Relaxed structures: ScTaPt4Ga2

Hydrostatic pressure was applied to ScTaPt4Ga2. The atoms and the lattice relaxed at each pressure.

ScTaPt4Ga2 (P-6m2), relaxed in HSE12s+SOC:
{"group": "P-6m2", "cell": {"a": 4.242, "c": 8.469}, "sites": [["Ga", "2i", "2/3", "1/3", 0.2422], ["Pt", "2g", 0, 0, 0.3435], ["Pt", "2h", "1/3", "2/3", 0.1698], ["Sc", "1a", 0, 0, 0], ["Ta", "1d", "1/3", "2/3", 0.5]]}

ScTaPt4Ga2 (P-6m2), at 3 GPa, relaxed in r2SCAN:
{"group": "P-6m2", "cell": {"a": 4.228, "c": 8.469}, "sites": [["Ga", "2i", "2/3", "1/3", 0.2401], ["Pt", "2g", 0, 0, 0.3442], ["Pt", "2h", "1/3", "2/3", 0.1679], ["Sc", "1a", 0, 0, 0], ["Ta", "1d", "1/3", "2/3", 0.5]]}

ScTaPt4Ga2 (P-6m2), at 3 GPa, relaxed in PBEsol:
{"group": "P-6m2", "cell": {"a": 4.216, "c": 8.399}, "sites": [["Ga", "2i", "2/3", "1/3", 0.2391], ["Pt", "2g", 0, 0, 0.3435], ["Pt", "2h", "1/3", "2/3", 0.1676], ["Sc", "1a", 0, 0, 0], ["Ta", "1d", "1/3", "2/3", 0.5]]}

ScTaPt4Ga2 (P-6m2), at 3 GPa, relaxed in HSE06:
{"group": "P-6m2", "cell": {"a": 4.228, "c": 8.452}, "sites": [["Ga", "2i", "2/3", "1/3", 0.2409], ["Pt", "2g", 0, 0, 0.3435], ["Pt", "2h", "1/3", "2/3", 0.1689], ["Sc", "1a", 0, 0, 0], ["Ta", "1d", "1/3", "2/3", 0.5]]}

ScTaPt4Ga2 (P-6m2), at 3 GPa, relaxed in HSE12s+SOC:
{"group": "P-6m2", "cell": {"a": 4.222, "c": 8.425}, "sites": [["Ga", "2i", "2/3", "1/3", 0.2418], ["Pt", "2g", 0, 0, 0.3432], ["Pt", "2h", "1/3", "2/3", 0.1691], ["Sc", "1a", 0, 0, 0], ["Ta", "1d", "1/3", "2/3", 0.5]]}

ScTaPt4Ga2 (P-6m2), at 6 GPa, relaxed in r2SCAN:
{"group": "P-6m2", "cell": {"a": 4.209, "c": 8.425}, "sites": [["Ga", "2i", "2/3", "1/3", 0.2397], ["Pt", "2g", 0, 0, 0.3438], ["Pt", "2h", "1/3", "2/3", 0.1674], ["Sc", "1a", 0, 0, 0], ["Ta", "1d", "1/3", "2/3", 0.5]]}

ScTaPt4Ga2 (P-6m2), at 6 GPa, relaxed in PBEsol:
{"group": "P-6m2", "cell": {"a": 4.197, "c": 8.357}, "sites": [["Ga", "2i", "2/3", "1/3", 0.2388], ["Pt", "2g", 0, 0, 0.3432], ["Pt", "2h", "1/3", "2/3", 0.1671], ["Sc", "1a", 0, 0, 0], ["Ta", "1d", "1/3", "2/3", 0.5]]}

ScTaPt4Ga2 (P-6m2), at 6 GPa, relaxed in HSE06:
{"group": "P-6m2", "cell": {"a": 4.209, "c": 8.41}, "sites": [["Ga", "2i", "2/3", "1/3", 0.2406], ["Pt", "2g", 0, 0, 0.3433], ["Pt", "2h", "1/3", "2/3", 0.1683], ["Sc", "1a", 0, 0, 0], ["Ta", "1d", "1/3", "2/3", 0.5]]}

ScTaPt4Ga2 (P-6m2), at 6 GPa, relaxed in HSE12s+SOC:
{"group": "P-6m2", "cell": {"a": 4.204, "c": 8.384}, "sites": [["Ga", "2i", "2/3", "1/3", 0.2415], ["Pt", "2g", 0, 0, 0.3429], ["Pt", "2h", "1/3", "2/3", 0.1686], ["Sc", "1a", 0, 0, 0], ["Ta", "1d", "1/3", "2/3", 0.5]]}

ScTaPt4Ga2 (P-6m2), at 9 GPa, relaxed in r2SCAN:
{"group": "P-6m2", "cell": {"a": 4.192, "c": 8.385}, "sites": [["Ga", "2i", "2/3", "1/3", 0.2395], ["Pt", "2g", 0, 0, 0.3436], ["Pt", "2h", "1/3", "2/3", 0.167], ["Sc", "1a", 0, 0, 0], ["Ta", "1d", "1/3", "2/3", 0.5]]}

ScTaPt4Ga2 (P-6m2), at 9 GPa, relaxed in PBEsol:
{"group": "P-6m2", "cell": {"a": 4.18, "c": 8.319}, "sites": [["Ga", "2i", "2/3", "1/3", 0.2386], ["Pt", "2g", 0, 0, 0.343], ["Pt", "2h", "1/3", "2/3", 0.1667], ["Sc", "1a", 0, 0, 0], ["Ta", "1d", "1/3", "2/3", 0.5]]}

ScTaPt4Ga2 (P-6m2), at 9 GPa, relaxed in HSE06:
{"group": "P-6m2", "cell": {"a": 4.192, "c": 8.37}, "sites": [["Ga", "2i", "2/3", "1/3", 0.2402], ["Pt", "2g", 0, 0, 0.343], ["Pt", "2h", "1/3", "2/3", 0.1679], ["Sc", "1a", 0, 0, 0], ["Ta", "1d", "1/3", "2/3", 0.5]]}

ScTaPt4Ga2 (P-6m2), at 9 GPa, relaxed in HSE12s+SOC:
{"group": "P-6m2", "cell": {"a": 4.186, "c": 8.346}, "sites": [["Ga", "2i", "2/3", "1/3", 0.2412], ["Pt", "2g", 0, 0, 0.3427], ["Pt", "2h", "1/3", "2/3", 0.1681], ["Sc", "1a", 0, 0, 0], ["Ta", "1d", "1/3", "2/3", 0.5]]}
